Relaxed structures from a DFT study of C on Be's site in BeO (P63mc)

They can include metastable forms and reference structures, such as a clean host or a free molecule. Learned potentials proposed many of the starting structures, and made any amorphous part.

A periodic cell (Be51CO52, charge +1, net moment 1 μB), relaxed in HSE06:
104
Lattice="6.7271 6.991 0 -2.6908 9.3213 0 4.0363 2.3303 8.741" pbc="T T T"
Be 1.442 3.93 0.039
Be -0.009 6.214 0.006
Be -1.393 8.496 0.038
Be 1.315 8.545 0.007
Be 0.084 10.933 0.042
Be 5.324 10.866 0.034
Be 1.369 13.204 0.006
C 0.229 1.686 0.099
O 6.839 8.613 1.488
O 2.698 6.224 1.646
O 5.385 6.221 1.637
O 4.041 8.548 1.637
O 2.707 10.873 1.648
O 4.044 13.209 1.649
O 1.378 3.915 1.661
O 4.053 3.887 1.659
O 0.003 6.221 1.653
O 1.345 8.549 1.657
O -1.347 8.554 1.654
O 0.04 10.888 1.664
O 5.393 10.875 1.651
Be 2.72 3.123 2.21
Be 4.038 5.44 2.182
Be 1.36 5.47 2.197
Be 5.318 7.734 2.151
Be 0.011 7.766 2.195
Be 2.691 7.77 2.184
Be -1.253 10.076 2.196
Be 1.379 10.094 2.2
Be 4.037 10.093 2.191
Be 6.755 10.193 2.197
Be 2.702 12.428 2.188
Be 5.383 12.445 2.192
Be 4.027 14.758 2.188
O 2.691 3.107 3.838
O 1.348 5.448 3.838
O 4.039 5.438 3.838
O 0 7.77 3.836
O 2.696 7.766 3.838
O 5.397 7.775 3.791
O 8.068 7.77 3.803
O 1.355 10.095 3.84
O 4.035 10.098 3.838
O 6.726 10.093 3.804
O 2.692 12.428 3.841
O 5.38 12.432 3.837
O 4.035 14.758 3.834
Be 1.341 3.891 4.365
Be 4.029 3.879 4.36
Be 2.693 6.216 4.369
Be 5.386 6.215 4.355
Be 1.349 8.541 4.376
Be 4.037 8.547 4.363
Be 6.729 8.546 4.363
Be 0.004 10.869 4.366
Be 2.69 10.876 4.372
Be 5.374 10.878 4.368
Be 4.035 13.207 4.369
Be 6.726 13.209 4.376
Be 5.382 15.531 4.369
O 4.009 3.871 6.022
O 2.705 6.196 6.042
O 5.37 6.205 6.026
O 1.353 8.537 6.027
O 4.033 8.546 6.019
O 6.714 8.538 6.006
O 9.405 8.512 5.988
O 2.677 10.895 6.042
O 5.362 10.876 6.013
O 8.036 10.879 5.988
O 4.015 13.204 6.037
O 6.721 13.203 6.025
O 5.375 15.526 6.012
Be 4.038 5.401 6.481
Be 5.373 7.769 6.549
Be 8.061 7.757 6.55
Be 1.327 10.095 6.55
Be 6.705 10.097 6.55
Be 2.655 12.448 6.484
Be 5.376 12.424 6.549
Be 8.063 12.412 6.549
Be 2.694 7.759 6.555
Be 4.023 10.104 6.554
Be 9.345 10.057 6.558
Be 4.042 14.762 6.551
Be 6.728 14.755 6.55
O 9.175 9.96 8.106
O 6.753 5.444 8.216
O 2.704 7.731 8.214
O 8.034 7.717 8.199
O 5.363 7.755 8.205
O 3.987 10.123 8.212
O 6.646 10.093 8.198
O 5.364 12.432 8.208
O 8.076 12.412 8.204
O 6.736 14.748 8.205
O 8.059 17.089 8.206
O 4.14 5.298 8.31
O 2.619 12.584 8.31
Be 6.72 8.549 8.73
Be 9.362 8.537 8.704
Be 8.032 10.83 8.704
Be 6.734 13.198 8.738
Be 8.068 15.526 8.739

A periodic cell (Be51CO52), relaxed in HSE06:
104
Lattice="6.7271 6.991 0 -2.6908 9.3213 0 4.0363 2.3303 8.741" pbc="T T T"
Be 2.727 6.238 0.005
Be 1.321 8.549 0.006
Be 4.049 8.607 0.023
Be -0.02 10.939 0.02
Be 5.551 6.199 0.086
Be -1.508 8.521 0.081
C -0.003 0.699 0.229
O 6.728 8.422 1.485
O 1.347 3.876 1.637
O 5.38 10.861 1.64
O 4.029 3.867 1.656
O 0.003 6.195 1.651
O 2.693 6.212 1.66
O 5.359 6.16 1.72
O -1.32 8.488 1.716
O 1.35 8.536 1.659
O 4.054 8.534 1.657
O -0.017 10.859 1.655
O 2.686 10.86 1.654
O 4.032 13.183 1.66
Be 6.729 10.123 2.099
Be 2.683 3.103 2.182
Be 1.346 5.429 2.177
Be 4.015 5.411 2.203
Be 0.021 7.731 2.203
Be 5.338 7.705 2.218
Be 2.691 7.759 2.187
Be -1.3 10.03 2.217
Be 1.35 10.086 2.188
Be 4.041 10.097 2.188
Be 2.686 12.416 2.189
Be 5.383 12.414 2.183
Be 4.037 14.72 2.235
O 2.688 3.1 3.831
O 1.34 5.424 3.832
O 4.029 5.435 3.844
O 0.007 7.751 3.849
O 2.698 7.766 3.831
O 5.39 7.768 3.831
O 8.073 7.76 3.833
O 1.343 10.093 3.837
O 4.034 10.094 3.838
O 6.728 10.069 3.782
O 2.689 12.422 3.84
O 5.381 12.414 3.841
O 4.041 14.741 3.865
Be 1.342 3.874 4.353
Be 4.033 3.893 4.361
Be 2.684 6.211 4.375
Be 5.381 6.207 4.384
Be 1.349 8.531 4.369
Be 4.033 8.546 4.382
Be 6.732 8.543 4.377
Be 0.005 10.876 4.376
Be 2.688 10.873 4.375
Be 5.384 10.861 4.364
Be 4.035 13.191 4.385
Be 6.726 13.191 4.378
Be 5.389 15.522 4.389
O 4.036 3.915 5.993
O 2.673 6.227 6.004
O 5.399 6.24 6.008
O 1.342 8.531 6
O 4.035 8.556 6.025
O 6.744 8.56 6.019
O 9.432 8.567 6.026
O 2.681 10.893 6.03
O 5.385 10.873 6.024
O 8.084 10.875 6.021
O 4.02 13.205 6.041
O 6.714 13.198 6.026
O 5.39 15.548 6.031
Be 2.729 3.146 6.514
Be 1.346 10.068 6.537
Be 2.648 12.463 6.52
Be 4.038 5.487 6.596
Be 2.69 7.768 6.56
Be 5.392 7.788 6.566
Be 8.093 7.788 6.582
Be 4.024 10.111 6.579
Be 6.738 10.107 6.564
Be 5.369 12.426 6.564
Be 8.074 12.438 6.554
Be 4.033 14.779 6.561
Be 6.725 14.754 6.557
O 4.047 5.632 8.146
O 6.734 5.469 8.207
O 2.683 7.788 8.204
O 5.416 7.836 8.205
O 8.12 7.805 8.226
O 4.003 10.133 8.224
O 6.763 10.132 8.215
O 9.533 10.223 8.214
O 5.333 12.436 8.216
O 8.06 12.449 8.205
O 2.571 12.543 8.219
O 6.71 14.737 8.208
O 8.068 16.959 8.152
Be 5.356 6.25 8.702
Be 4.034 8.564 8.73
Be 6.706 13.202 8.739
Be 9.455 13.217 8.703
Be 8.067 15.477 8.734
Be 5.389 15.562 8.739

A periodic cell (Be51CO52, charge -1, net moment 1 μB), relaxed in HSE06:
104
Lattice="6.7271 6.991 0 -2.6908 9.3213 0 4.0363 2.3303 8.741" pbc="T T T"
Be 0.008 6.186 0.016
Be 2.623 10.864 0.01
Be 1.408 13.197 0.011
Be 4.042 13.229 0.01
Be 1.603 3.94 0.057
Be 5.098 10.929 0.165
O 1.367 3.89 1.662
O 4.046 3.877 1.666
O 0.001 6.203 1.664
O 2.695 6.211 1.654
O 5.379 6.212 1.66
O -1.338 8.544 1.652
O 1.34 8.537 1.657
O 4.026 8.55 1.658
O 0.003 10.867 1.661
O 2.67 10.871 1.666
O 4.036 13.216 1.657
O 5.303 10.926 1.759
O 6.737 8.535 1.929
Be 2.693 3.081 2.197
Be 1.349 5.437 2.197
Be 4.049 5.437 2.181
Be -0.005 7.77 2.184
Be 2.696 7.769 2.182
Be 5.41 7.787 2.183
Be -1.37 10.106 2.199
Be 1.329 10.089 2.192
Be 4.003 10.08 2.237
Be 6.718 10.06 2.22
Be 2.696 12.422 2.191
Be 5.37 12.455 2.235
Be 4.042 14.779 2.169
O 2.684 3.085 3.832
O 1.351 5.437 3.84
O 4.043 5.422 3.841
O 0.013 7.757 3.841
O 2.691 7.756 3.842
O 1.355 10.083 3.842
O 2.705 12.411 3.828
O 4.053 14.753 3.817
O 8.104 7.739 3.882
O 5.353 7.759 3.868
O 4.029 10.079 3.871
O 6.724 10.131 3.884
O 5.385 12.44 3.866
Be 4.035 3.838 4.341
Be 5.416 6.225 4.326
Be 6.734 8.539 4.331
Be 1.343 3.882 4.386
Be 2.69 6.207 4.355
Be 1.353 8.534 4.378
Be 4.036 8.525 4.395
Be 0.004 10.849 4.385
Be 2.692 10.859 4.388
Be 5.378 10.876 4.396
Be 4.039 13.209 4.377
Be 6.732 13.205 4.384
Be 5.399 15.528 4.376
O 5.451 6.219 5.944
O 4.04 3.825 5.958
O 2.711 6.189 6.015
O 1.367 8.518 6.033
O 4.041 8.518 6.049
O 6.741 8.542 6.021
O 2.695 10.846 6.018
O 5.369 10.868 6.039
O 8.061 10.881 6.013
O 4.047 13.208 6.006
O 6.733 13.2 6.025
O 5.411 15.518 6.021
O 6.74 17.831 6.009
Be 4.113 5.386 6.283
Be 5.411 7.755 6.538
Be 4.079 14.746 6.546
Be 2.668 3.07 6.592
Be 2.706 7.734 6.572
Be 8.086 7.757 6.561
Be 1.352 10.09 6.564
Be 4.029 10.082 6.581
Be 6.726 10.091 6.564
Be 2.7 12.407 6.588
Be 5.373 12.42 6.566
Be 8.064 12.41 6.566
Be 6.744 14.748 6.564
C 4.359 5.324 8.038
O 9.205 9.96 8.123
O 2.804 12.386 8.147
O 6.85 5.423 8.205
O 2.689 7.713 8.239
O 8.06 7.716 8.214
O 5.409 7.752 8.207
O 4.024 10.052 8.221
O 6.671 10.086 8.212
O 5.374 12.411 8.21
O 7.953 12.438 8.21
O 6.762 14.752 8.219
O 8.075 17.081 8.206
O 3.452 5.028 8.718
Be 6.751 8.555 8.734
Be 9.405 8.567 8.729
Be 8.064 10.829 8.725
Be 2.675 10.93 8.732
Be 5.354 10.858 8.74
Be 4.014 13.17 8.736

A periodic cell (Be51CO52, charge -2), relaxed in HSE06:
104
Lattice="6.7271 6.991 0 -2.6908 9.3213 0 4.0363 2.3303 8.741" pbc="T T T"
Be 0.023 6.174 0.006
Be 2.637 10.86 0.003
Be 1.429 13.202 0.008
Be 4.059 13.232 0.012
O -0.489 2.844 0.241
Be 5.11 10.912 0.162
O 1.391 3.883 1.637
O 4.049 3.876 1.663
O -0.002 6.191 1.659
O 2.696 6.21 1.651
O 5.371 6.207 1.659
O -1.33 8.527 1.658
O 1.34 8.532 1.655
O 4.028 8.555 1.666
O -0.003 10.86 1.659
O 2.647 10.87 1.663
O 4.023 13.235 1.66
Be 6.678 10.009 1.845
O 5.204 10.978 1.792
O 6.739 8.459 1.989
Be 2.683 3.081 2.192
Be 1.345 5.409 2.183
Be 4.043 5.431 2.18
Be 0 7.753 2.181
Be 2.697 7.765 2.177
Be 5.394 7.765 2.208
Be -1.355 10.082 2.219
Be 1.321 10.088 2.189
Be 2.691 12.424 2.191
Be 5.352 12.465 2.248
Be 4.034 14.784 2.175
Be 3.98 10.089 2.253
O 2.682 3.08 3.827
O 1.342 5.428 3.827
O 4.033 5.417 3.831
O 0.012 7.751 3.84
O 2.683 7.757 3.834
O 1.351 10.081 3.842
O 2.703 12.409 3.828
O 4.047 14.756 3.823
O 5.33 7.745 3.882
O 8.119 7.728 3.894
O 4.012 10.074 3.884
O 6.713 10.123 3.911
O 5.377 12.448 3.877
Be 4.027 3.844 4.346
Be 2.679 6.2 4.346
Be 6.728 8.558 4.286
Be 1.315 3.861 4.368
Be 5.396 6.214 4.354
Be 1.349 8.532 4.376
Be 4.027 8.522 4.402
Be 0.003 10.853 4.391
Be 2.688 10.859 4.396
Be 5.393 10.859 4.381
Be 4.033 13.21 4.384
Be 6.73 13.195 4.38
Be 5.397 15.525 4.384
O 4.036 3.822 5.949
O 2.672 6.204 5.978
O 5.439 6.209 5.954
O 1.361 8.525 6.03
O 6.742 8.534 6.023
O 2.692 10.847 6.023
O 5.363 10.868 6.046
O 8.068 10.883 6.013
O 4.043 13.205 6.008
O 6.724 13.202 6.021
O 5.413 15.516 6.022
O 6.742 17.835 6.016
O 4.033 8.515 6.05
Be 4.046 5.378 6.395
Be 5.412 7.744 6.54
Be 2.683 3.089 6.596
Be 2.7 7.726 6.571
Be 8.084 7.762 6.555
Be 1.351 10.094 6.567
Be 4.031 10.08 6.58
Be 6.732 10.086 6.551
Be 2.687 12.418 6.596
Be 5.37 12.416 6.566
Be 8.065 12.412 6.554
Be 4.069 14.745 6.551
Be 6.745 14.747 6.566
C 4.364 5.413 8.053
O 9.249 9.992 8.132
O 2.818 12.373 8.149
O 2.692 7.724 8.234
O 8.08 7.729 8.212
O 5.434 7.774 8.199
O 4.036 10.05 8.222
O 6.696 10.094 8.209
O 5.386 12.405 8.21
O 7.97 12.436 8.194
O 4.224 14.733 8.192
O 6.785 14.754 8.22
O 8.083 17.087 8.208
Be 5.657 6.23 8.74
Be 6.758 8.559 8.727
Be 9.418 8.587 8.727
Be 2.689 10.927 8.734
Be 5.372 10.853 8.733
Be 8.107 10.854 8.727
Be 4.017 13.177 8.729

A periodic cell (Be51CO52, charge -3, net moment 1 μB), relaxed in HSE06:
104
Lattice="6.7271 6.991 0 -2.6908 9.3213 0 4.0363 2.3303 8.741" pbc="T T T"
Be 5.304 10.835 0.043
Be 1.386 13.187 0.009
Be 4.053 13.217 0.01
O -0.51 2.529 0.311
O 1.377 3.878 1.642
O 4.044 3.866 1.669
O 0.003 6.202 1.661
O 2.704 6.218 1.659
O 5.376 6.204 1.658
O -1.33 8.519 1.662
O 1.343 8.541 1.659
O 4.05 8.556 1.667
Be 6.673 9.976 1.737
O 0.001 10.857 1.663
O 2.674 10.873 1.663
O 5.274 10.978 1.748
O 4.023 13.232 1.668
Be 2.671 3.086 2.189
Be 1.341 5.404 2.177
Be 4.038 5.425 2.18
Be 0.008 7.748 2.184
Be 5.361 7.738 2.222
Be 2.704 7.776 2.171
O 6.755 8.453 2.216
Be -1.301 10.046 2.236
Be 1.343 10.094 2.187
Be 4.032 10.11 2.223
Be 2.695 12.425 2.192
Be 5.367 12.453 2.231
Be 4.035 14.775 2.185
O 2.68 3.077 3.829
O 1.337 5.431 3.816
O 4.027 5.412 3.826
O 0.013 7.744 3.843
O 2.679 7.772 3.822
O 1.368 10.086 3.838
O 2.701 12.414 3.832
O 4.042 14.759 3.833
O 5.287 7.722 3.885
O 8.173 7.695 3.901
Be 6.734 8.564 3.905
O 4.028 10.086 3.871
O 5.372 12.453 3.874
O 6.712 10.148 3.962
Be 2.67 6.211 4.332
Be 4.021 3.849 4.359
Be 1.313 3.864 4.38
Be 5.38 6.211 4.381
Be 1.349 8.534 4.377
Be 4.023 8.533 4.409
Be 0.016 10.85 4.401
Be 2.699 10.864 4.396
Be 5.399 10.865 4.402
Be 4.031 13.21 4.394
Be 6.73 13.191 4.382
Be 5.397 15.516 4.409
O 2.645 6.233 5.93
O 4.025 3.83 5.957
O 5.417 6.22 5.971
O 1.35 8.533 6.023
O 4.031 8.533 6.046
O 2.689 10.852 6.022
O 8.076 10.894 6.013
O 4.031 13.211 6.019
O 6.716 13.204 6.022
O 5.395 15.508 6.037
O 6.746 17.825 6.009
O 6.75 8.54 6.101
O 5.358 10.88 6.061
Be 4.004 5.408 6.454
Be 8.078 12.424 6.542
Be 2.679 3.082 6.583
Be 2.702 7.735 6.575
Be 5.43 7.77 6.554
Be 8.061 7.771 6.561
Be 1.349 10.094 6.569
Be 4.032 10.089 6.587
Be 6.743 10.074 6.556
Be 2.668 12.437 6.622
Be 5.366 12.424 6.576
Be 4.024 14.754 6.576
Be 6.733 14.751 6.569
C 4.203 5.528 8.084
O 9.213 9.921 8.095
O 6.842 5.423 8.209
O 8.08 7.705 8.231
O 2.674 7.786 8.219
O 5.452 7.839 8.217
O 4.05 10.058 8.227
O 6.714 10.133 8.229
O 2.839 12.331 8.165
O 5.403 12.429 8.217
O 8.017 12.453 8.171
O 6.762 14.753 8.22
O 8.08 17.076 8.211
Be 5.528 6.286 8.717
Be 4.059 8.507 8.735
Be 9.41 8.549 8.714
Be 6.771 8.586 8.717
Be 2.702 10.901 8.727
Be 5.387 10.871 8.73
Be 8.175 10.883 8.719
Be 4.001 13.187 8.725
Be 6.719 13.194 8.739

A periodic cell (Be51CO52, charge -4), relaxed in HSE06:
104
Lattice="6.7271 6.991 0 -2.6908 9.3213 0 4.0363 2.3303 8.741" pbc="T T T"
Be 0.014 6.188 0.004
Be 2.728 6.249 0.006
Be 4.048 8.531 0.003
Be -0.026 10.831 0.005
Be 2.674 10.864 0.002
Be 1.35 13.183 0.012
Be 4.02 13.251 0.003
Be -0.003 2.981 1.315
O 1.417 3.938 1.645
O 2.676 10.857 1.644
O 4.035 13.217 1.649
O 4.048 3.864 1.662
O 0.002 6.196 1.669
O 2.709 6.232 1.675
O 5.372 6.193 1.679
O -1.345 8.513 1.669
O 1.337 8.534 1.658
O 4.024 8.558 1.669
O 0 10.859 1.652
O 5.3 10.927 1.664
O 6.723 8.513 1.829
Be 2.647 3.085 2.175
Be 1.351 5.416 2.202
Be 4.043 5.422 2.201
Be -0.011 7.756 2.186
Be 2.701 7.779 2.193
Be 5.411 7.791 2.173
Be -1.387 10.11 2.179
Be 1.331 10.095 2.192
Be 4.054 10.1 2.209
Be 2.711 12.405 2.163
Be 5.378 12.408 2.208
Be 4.03 14.762 2.185
O 2.629 3.059 3.764
O 1.345 5.446 3.847
O -0.004 7.751 3.84
O 2.693 7.768 3.838
O 1.345 10.076 3.819
O 4.052 10.074 3.844
O 2.751 12.379 3.754
O 4.028 14.741 3.835
O 4.031 5.396 3.856
O 5.36 7.746 3.858
O 8.071 7.724 3.85
O 5.378 12.434 3.861
O 6.728 10.114 4.049
Be 4.024 3.729 4.295
Be 6.738 8.575 4.337
Be 1.337 3.852 4.394
Be 2.691 6.202 4.371
Be 5.377 6.208 4.372
Be 1.339 8.541 4.381
Be 4.054 8.538 4.39
Be -0.012 10.849 4.428
Be 2.69 10.845 4.434
Be 5.408 10.849 4.398
Be 4.007 13.184 4.39
Be 6.719 13.189 4.384
Be 5.37 15.529 4.381
O 4.037 3.263 5.699
O 2.649 6.299 5.987
O 5.435 6.285 5.994
O 1.317 8.487 6.014
O 4.074 8.498 6.042
O 2.726 10.618 5.988
O 3.986 13.232 6.024
O 6.691 13.198 6.025
O 5.358 15.48 6.021
O 6.684 17.634 5.988
O 6.758 8.551 6.056
O 5.367 10.883 6.07
O 8.133 10.945 6.052
Be 1.332 10.097 6.532
Be 6.784 10.12 6.548
Be 8.08 7.736 6.571
Be 2.666 7.816 6.572
Be 5.443 7.809 6.584
Be 4.033 10.068 6.584
Be 5.316 12.42 6.578
Be 8.067 12.456 6.56
Be 6.708 14.745 6.556
Be 4.027 14.753 6.56
Be 4.039 5.897 6.7
Be 2.886 3.45 6.768
Be 2.477 12.763 6.767
O 4.033 4.551 7.342
O 6.787 5.412 8.197
O 8.049 7.703 8.236
O 5.451 7.843 8.229
O 2.637 7.859 8.214
O 4.058 10.036 8.238
O 9.191 9.956 8.205
O 6.697 10.123 8.221
O 2.906 12.268 8.188
O 5.409 12.427 8.217
O 8.013 12.448 8.193
O 6.729 14.755 8.213
O 8.052 17.095 8.213
C 4.035 5.565 8.352
Be 5.495 6.259 8.734
Be 9.398 8.555 8.729
Be 2.696 10.87 8.723
Be 5.366 10.866 8.73
Be 9.307 13.26 8.738

A periodic cell (Be51CO52, charge +2), relaxed in DD-RSH-CAM:
104
Lattice="6.7271 6.991 0 -2.6908 9.3213 0 4.0363 2.3303 8.741" pbc="T T T"
Be 1.426 3.905 0.04
Be 5.418 6.146 0.038
Be 0.003 6.199 0.011
Be 2.7 6.225 0.01
Be -1.369 8.461 0.042
Be 1.33 8.549 0.012
Be 3.973 8.606 0.043
Be 0.042 10.941 0.038
Be 2.662 10.887 0.007
Be 5.3 10.879 0.043
Be 1.369 13.223 0.003
Be 4.039 13.175 0.006
O 6.725 8.545 1.406
O 1.348 3.889 1.648
O 5.383 6.21 1.647
O 0.003 10.878 1.648
O 4.036 3.887 1.65
O 0 6.213 1.655
O 2.689 6.216 1.653
O -1.345 8.539 1.651
O 1.342 8.543 1.656
O 4.029 8.546 1.651
O 2.688 10.873 1.653
O 5.374 10.877 1.653
O 4.037 13.205 1.652
Be 2.7 3.113 2.196
Be 4.023 5.431 2.187
Be 1.347 5.456 2.194
Be 5.305 7.725 2.178
Be 0.012 7.755 2.201
Be 2.672 7.763 2.198
Be -1.272 10.054 2.178
Be 1.361 10.09 2.196
Be 4.022 10.104 2.21
Be 6.725 10.185 2.177
Be 2.694 12.426 2.185
Be 5.378 12.446 2.199
Be 4.037 14.745 2.206
O 2.688 3.107 3.827
O 1.345 5.436 3.838
O 4.037 5.443 3.828
O -0.001 7.767 3.842
O 2.69 7.765 3.841
O 5.391 7.772 3.796
O 8.065 7.774 3.795
O 1.343 10.098 3.839
O 4.032 10.098 3.842
O 6.727 10.09 3.795
O 2.693 12.426 3.832
O 5.38 12.427 3.841
O 4.036 14.756 3.84
Be 4.04 3.885 4.312
Be 1.344 3.887 4.355
Be 2.686 6.216 4.363
Be 5.386 6.213 4.354
Be 1.344 8.543 4.377
Be 4.031 8.547 4.37
Be 6.726 8.546 4.358
Be 0.002 10.874 4.353
Be 2.688 10.873 4.364
Be 5.375 10.876 4.371
Be 4.038 13.202 4.363
Be 6.724 13.205 4.377
Be 5.383 15.532 4.368
O 4.036 3.886 5.968
O 2.699 6.2 6.036
O 5.369 6.206 6.026
O 1.349 8.544 6.03
O 4.037 8.543 6.023
O 6.726 8.543 6.011
O 9.422 8.559 6.025
O 2.687 10.893 6.037
O 5.384 10.873 6.024
O 8.086 10.868 6.028
O 4.018 13.205 6.035
O 6.722 13.204 6.03
O 5.38 15.545 6.02
Be 2.713 3.119 6.441
Be 4.035 5.413 6.444
Be 2.668 12.443 6.449
Be 5.379 7.769 6.549
Be 8.073 7.776 6.549
Be 1.348 10.091 6.549
Be 6.727 10.095 6.549
Be 8.062 12.429 6.548
Be 4.041 14.767 6.546
Be 2.695 7.763 6.553
Be 4.038 10.098 6.552
Be 5.375 12.425 6.552
Be 6.727 14.76 6.554
O 6.739 5.454 8.216
O 2.708 7.723 8.216
O 5.38 7.744 8.211
O 8.101 7.804 8.213
O 4.017 10.111 8.215
O 6.748 10.107 8.211
O 5.335 12.435 8.214
O 8.051 12.43 8.218
O 6.726 14.759 8.214
O 8.078 17.07 8.218
O 4.032 5.202 8.278
O 9.62 10.216 8.278
O 2.488 12.548 8.281
C 4.034 3.884 8.74

A periodic cell (Be51CO52, charge +1, net moment 1 μB), relaxed in DD-RSH-CAM:
104
Lattice="6.7271 6.991 0 -2.6908 9.3213 0 4.0363 2.3303 8.741" pbc="T T T"
Be 1.449 3.933 0.041
Be -0.009 6.21 0.007
Be -1.395 8.482 0.042
Be 1.316 8.544 0.007
Be 0.09 10.938 0.043
Be 5.311 10.87 0.041
Be 1.37 13.206 0.003
C 0.253 1.702 0.107
O 6.855 8.618 1.488
O 2.698 6.225 1.648
O 5.383 6.22 1.639
O 4.038 8.545 1.641
O 4.044 13.211 1.65
O 1.38 3.916 1.663
O 4.054 3.886 1.659
O 0.003 6.221 1.653
O -1.345 8.553 1.653
O 1.341 8.55 1.658
O 0.043 10.888 1.664
O 2.708 10.874 1.65
O 5.394 10.878 1.652
Be 2.723 3.123 2.21
Be 4.036 5.437 2.179
Be 1.362 5.469 2.195
Be 5.3 7.723 2.157
Be 0.012 7.764 2.197
Be 2.685 7.771 2.182
Be -1.246 10.074 2.198
Be 1.38 10.095 2.199
Be 4.037 10.092 2.189
Be 6.757 10.197 2.195
Be 2.702 12.429 2.188
Be 5.382 12.448 2.193
Be 4.026 14.76 2.188
O 2.691 3.108 3.836
O 1.347 5.447 3.836
O 4.037 5.44 3.837
O 0.001 7.771 3.838
O 2.697 7.764 3.838
O 5.393 7.774 3.791
O 8.068 7.772 3.804
O 1.355 10.095 3.84
O 4.034 10.098 3.835
O 6.726 10.094 3.802
O 2.691 12.427 3.842
O 5.381 12.43 3.837
O 4.033 14.757 3.834
Be 1.341 3.891 4.366
Be 4.026 3.879 4.356
Be 2.691 6.215 4.368
Be 5.386 6.213 4.354
Be 1.351 8.542 4.375
Be 6.727 8.546 4.36
Be 4.034 8.55 4.365
Be 0.004 10.87 4.367
Be 2.689 10.875 4.37
Be 5.373 10.877 4.368
Be 4.036 13.206 4.365
Be 6.727 13.208 4.376
Be 5.381 15.53 4.366
O 4.012 3.872 6.018
O 2.705 6.197 6.043
O 5.373 6.203 6.026
O 1.351 8.536 6.027
O 4.033 8.545 6.021
O 6.715 8.537 6.005
O 9.403 8.511 5.988
O 2.677 10.897 6.042
O 5.36 10.877 6.013
O 8.033 10.878 5.987
O 4.014 13.204 6.034
O 6.72 13.203 6.024
O 5.376 15.525 6.009
Be 4.04 5.399 6.464
Be 5.374 7.768 6.547
Be 1.326 10.095 6.549
Be 6.702 10.096 6.55
Be 8.063 12.411 6.547
Be 2.654 12.451 6.47
Be 2.693 7.76 6.555
Be 8.061 7.754 6.551
Be 4.022 10.104 6.554
Be 9.339 10.055 6.562
Be 5.375 12.425 6.55
Be 4.045 14.761 6.552
Be 6.728 14.753 6.552
O 9.162 9.954 8.1
O 6.757 5.447 8.22
O 2.703 7.729 8.216
O 8.034 7.717 8.201
O 5.363 7.756 8.205
O 3.987 10.122 8.214
O 6.642 10.093 8.199
O 5.364 12.432 8.21
O 8.075 12.41 8.203
O 6.737 14.747 8.209
O 8.058 17.089 8.206
O 4.152 5.304 8.315
O 2.628 12.592 8.319
Be 6.72 8.549 8.729
Be 9.357 8.543 8.7
Be 8.034 10.824 8.701
Be 6.736 13.196 8.739
Be 8.066 15.527 8.739

A periodic cell (Be51CO52), relaxed in DD-RSH-CAM:
104
Lattice="6.7271 6.991 0 -2.6908 9.3213 0 4.0363 2.3303 8.741" pbc="T T T"
Be 2.726 6.239 0.005
Be 1.319 8.554 0.007
Be 4.05 8.613 0.025
Be -0.021 10.946 0.023
Be 5.557 6.195 0.091
Be -1.512 8.518 0.086
C -0.003 0.686 0.233
O 6.728 8.405 1.489
O 1.348 3.878 1.639
O 5.379 10.864 1.643
O 4.027 3.867 1.657
O 0.005 6.196 1.655
O 2.694 6.21 1.661
O 5.361 6.158 1.723
O -1.321 8.485 1.719
O 1.353 8.533 1.661
O 4.051 8.534 1.657
O -0.014 10.86 1.655
O 2.684 10.86 1.654
O 4.031 13.182 1.658
Be 6.728 10.14 2.1
Be 2.683 3.103 2.181
Be 1.347 5.431 2.178
Be 4.017 5.412 2.203
Be 0.019 7.732 2.201
Be 5.33 7.7 2.218
Be 2.692 7.756 2.189
Be -1.291 10.025 2.216
Be 1.35 10.084 2.189
Be 4.04 10.097 2.187
Be 2.685 12.416 2.186
Be 5.382 12.418 2.182
Be 4.037 14.714 2.239
O 2.689 3.103 3.829
O 1.339 5.426 3.833
O 4.029 5.435 3.844
O 0.008 7.751 3.849
O 2.698 7.765 3.833
O 5.391 7.768 3.83
O 8.073 7.761 3.832
O 1.342 10.092 3.839
O 4.033 10.096 3.838
O 6.731 10.068 3.783
O 2.688 12.423 3.837
O 5.379 12.415 3.841
O 4.041 14.741 3.867
Be 1.345 3.876 4.353
Be 4.034 3.894 4.361
Be 2.685 6.211 4.375
Be 5.381 6.207 4.385
Be 1.349 8.529 4.37
Be 4.033 8.548 4.38
Be 6.733 8.543 4.378
Be 0.007 10.879 4.374
Be 2.687 10.875 4.374
Be 5.383 10.861 4.362
Be 4.032 13.19 4.384
Be 6.724 13.192 4.377
Be 5.389 15.522 4.388
O 4.036 3.913 5.991
O 2.672 6.228 6.003
O 5.399 6.241 6.008
O 1.341 8.532 6
O 4.036 8.557 6.025
O 6.743 8.563 6.02
O 9.433 8.564 6.025
O 2.679 10.891 6.03
O 5.386 10.872 6.022
O 8.082 10.876 6.022
O 4.021 13.206 6.043
O 6.712 13.197 6.024
O 5.393 15.549 6.03
Be 2.731 3.148 6.506
Be 1.345 10.065 6.539
Be 2.647 12.464 6.512
Be 4.037 5.489 6.595
Be 2.69 7.768 6.558
Be 5.392 7.788 6.565
Be 8.092 7.79 6.583
Be 4.024 10.113 6.579
Be 6.738 10.108 6.568
Be 5.368 12.425 6.564
Be 8.073 12.44 6.553
Be 4.034 14.782 6.559
Be 6.725 14.752 6.557
O 4.046 5.64 8.139
O 6.733 5.474 8.206
O 2.683 7.784 8.203
O 5.418 7.834 8.205
O 8.116 7.804 8.226
O 4.007 10.128 8.224
O 6.765 10.133 8.219
O 9.538 10.218 8.213
O 5.331 12.441 8.216
O 8.06 12.449 8.203
O 2.566 12.538 8.218
O 6.71 14.738 8.208
O 8.068 16.957 8.155
Be 5.35 6.249 8.7
Be 4.034 8.562 8.732
Be 6.708 13.204 8.738
Be 9.459 13.215 8.701
Be 8.07 15.476 8.729
Be 5.389 15.563 8.74
